Relaxed structures: Pt3TeS2Se3

One point defect at a time was put into Pt3TeS2Se3: S vacancy (site 2 of 2); S-on-Se antisite (site 3 of 3). The perfect cell has 27 atoms. Its lattice was held, and the atoms relaxed.

Pt3TeS2Se3 (Cm), relaxed in r2SCAN+D3(BJ):
{"group": "Cm", "cell": {"a": 12.374, "b": 3.72, "c": 8.308, "beta": 97.9}, "sites": [["Pt", "2a", 0.0049, 0, 0.0051], ["Pt", "2a", 0.1623, 0.5, 0.3213], ["Pt", "2a", 0.3352, 0, 0.6707], ["S", "2a", 0.1899, 0, 0.1394], ["S", "2a", 0.4799, 0, 0.1828], ["Se", "2a", 0.0311, 0.5, 0.8132], ["Se", "2a", 0.3124, 0.5, 0.8669], ["Se", "2a", 0.3544, 0.5, 0.4702], ["Te", "2a", 0.1299, 0, 0.5305]]}

Pt3TeS2Se3 (Cm), relaxed in rVV10:
{"group": "Cm", "cell": {"a": 12.366, "b": 3.811, "c": 8.376, "beta": 95.94}, "sites": [["Pt", "2a", 0.0044, 0, 0.0067], ["Pt", "2a", 0.1629, 0.5, 0.3196], ["Pt", "2a", 0.3352, 0, 0.6707], ["S", "2a", 0.1919, 0, 0.1355], ["S", "2a", 0.4778, 0, 0.1869], ["Se", "2a", 0.0326, 0.5, 0.8121], ["Se", "2a", 0.3094, 0.5, 0.87], ["Se", "2a", 0.3573, 0.5, 0.467], ["Te", "2a", 0.1285, 0, 0.5316]]}

A neutral S vacancy (site 2 of 2) in Pt3TeS2Se3 (Cm), 27-atom cell, relaxed in r2SCAN+D3(BJ):
26
Lattice="1.4969 0 -8.172 6.1812 -5.5804 0.2678 -6.1812 -5.5804 -0.2678" pbc="T T T"
Se -2.587 -5.58 -7.236
Se 3.6 -7.46 -7.02
Se 3.6 -3.701 -7.02
Se 0.872 -5.58 -6.76
Se 0.797 -9.324 -6.588
Se 0.797 -1.837 -6.588
Pt 3.03 -9.309 -5.375
Pt 3.063 -5.58 -5.445
Pt 3.03 -1.851 -5.375
Te -0.805 -7.395 -4.362
Te -0.805 -3.766 -4.362
Te 5.427 -5.58 -4.202
Se -3.73 -5.58 -4.027
Se 2.529 -7.415 -3.78
Se 2.529 -3.746 -3.78
Pt -1.501 -9.305 -2.727
Pt -1.501 -1.856 -2.727
Pt -1.535 -5.58 -2.622
S 0.513 -9.32 -1.462
S 0.513 -1.84 -1.462
S -2.1 -7.437 -1.246
S -2.1 -3.724 -1.246
S 4.027 -5.58 -1.005
Pt -0.082 -7.476 -0.064
Pt -0.082 -3.684 -0.064
Pt 6.089 -5.58 0.263

A neutral S vacancy (site 2 of 2) in Pt3TeS2Se3 (Cm), 27-atom cell, relaxed in rVV10:
26
Lattice="1.3641 0 -8.2646 6.1722 -5.7161 0.3697 -6.1722 -5.7161 -0.3697" pbc="T T T"
Se -2.65 -5.716 -7.402
Se 3.519 -7.638 -7.086
Se 3.519 -3.795 -7.086
Se 0.747 -5.716 -6.849
Se 0.673 -9.56 -6.659
Se 0.673 -1.872 -6.659
Pt 2.966 -5.716 -5.473
Pt 2.942 -9.534 -5.405
Pt 2.942 -1.898 -5.405
Te -0.854 -7.576 -4.445
Te -0.854 -3.856 -4.445
Te 5.365 -5.716 -4.179
Se -3.832 -5.716 -4.13
Se 2.423 -7.596 -3.769
Se 2.423 -3.836 -3.769
Pt -1.553 -9.528 -2.774
Pt -1.553 -1.904 -2.774
Pt -1.583 -5.716 -2.674
S 0.519 -9.543 -1.508
S 0.519 -1.89 -1.508
S -2.135 -7.604 -1.267
S -2.135 -3.828 -1.267
S 3.978 -5.716 -0.923
Pt -0.071 -7.654 -0.083
Pt -0.071 -3.779 -0.083
Pt 6.095 -5.716 0.347

A neutral S-on-Se antisite (site 3 of 3) in Pt3TeS2Se3 (Cm), 27-atom cell, relaxed in r2SCAN+D3(BJ):
27
Lattice="1.4969 0 -8.172 6.1812 -5.5804 0.2678 -6.1812 -5.5804 -0.2678" pbc="T T T"
Se -2.567 -5.58 -7.25
Se 3.629 -7.447 -6.988
Se 3.629 -3.714 -6.988
Se 0.83 -9.287 -6.654
S 0.945 -5.58 -6.723
Se 0.83 -1.874 -6.654
Pt 3.039 -9.301 -5.393
Pt 3.031 -5.58 -5.419
Pt 3.039 -1.86 -5.393
Te -0.812 -7.433 -4.41
Te -0.812 -3.727 -4.41
Te 5.343 -5.58 -4.135
Se -3.681 -5.58 -4.03
Se 2.497 -7.437 -3.775
Se 2.497 -3.724 -3.775
Pt -1.535 -9.293 -2.71
Pt -1.528 -5.58 -2.71
Pt -1.535 -1.867 -2.71
S 0.5 -9.281 -1.459
S 0.527 -5.58 -1.494
S 0.5 -1.88 -1.459
S -2.141 -7.428 -1.229
S -2.141 -3.733 -1.229
S 4.036 -5.58 -0.972
Pt -0.048 -7.414 -0.029
Pt -0.048 -3.747 -0.029
Pt 6.118 -5.58 0.234

A neutral S-on-Se antisite (site 3 of 3) in Pt3TeS2Se3 (Cm), 27-atom cell, relaxed in rVV10:
27
Lattice="1.3641 0 -8.2646 6.1722 -5.7161 0.3697 -6.1722 -5.7161 -0.3697" pbc="T T T"
Se -2.635 -5.716 -7.42
Se 3.55 -7.628 -7.053
Se 3.55 -3.804 -7.053
S 0.817 -5.716 -6.795
Se 0.702 -9.513 -6.727
Se 0.702 -1.919 -6.727
Pt 2.95 -9.528 -5.423
Pt 2.937 -5.716 -5.448
Pt 2.95 -1.904 -5.423
Te -0.857 -7.614 -4.496
Te -0.857 -3.819 -4.496
Se -3.776 -5.716 -4.123
Te 5.283 -5.716 -4.117
Se 2.392 -7.62 -3.765
Se 2.392 -3.812 -3.765
Pt -1.584 -9.517 -2.761
Pt -1.576 -5.716 -2.761
Pt -1.584 -1.915 -2.761
S 0.505 -9.502 -1.501
S 0.532 -5.716 -1.538
S 0.505 -1.93 -1.501
S -2.186 -7.607 -1.251
S -2.186 -3.825 -1.251
S 3.984 -5.716 -0.892
Pt -0.043 -7.592 -0.04
Pt -0.043 -3.841 -0.04
Pt 6.117 -5.716 0.322
